Relaxed structures: LaTe

In LaTe, every La atom was replaced by Y or Bi. Each began in the structure of LaTe, and the atoms and the lattice relaxed within its symmetry.

BiTe (Fm-3m), relaxed in PBE:
{"group": "Fm-3m", "cell": {"a": 6.505}, "sites": [["Bi", "4a", 0, 0, 0], ["Te", "4b", 0, 0, 0.5]]}

YTe (Fm-3m), held on the lattice of LaTe, relaxed in PBE:
{"group": "Fm-3m", "cell": {"a": 6.488}, "sites": [["Te", "4b", 0, 0, 0.5], ["Y", "4a", 0, 0, 0]]}
